Relaxed structures: CuCl

Biaxial strain was applied to CuCl in the (0001) plane. Positive strain is tensile. The atoms and the rest of the lattice relaxed, so that the only stress is the imposed one.

CuCl (P63mc), +2% biaxial strain in the (0001) plane, relaxed in PBE (GPAW):
{"group": "P6_3mc", "cell": {"a": 3.907, "c": 6.218}, "sites": [["Cl", "2b", "1/3", "2/3", 0.9968], ["Cu", "2b", "1/3", "2/3", 0.3782]]}

CuCl (P63mc), +2% biaxial strain in the (0001) plane, other dimensions held, relaxed in PBE (GPAW):
{"group": "P6_3mc", "cell": {"a": 3.907, "c": 6.34}, "sites": [["Cl", "2b", "1/3", "2/3", 0.9998], ["Cu", "2b", "1/3", "2/3", 0.3752]]}
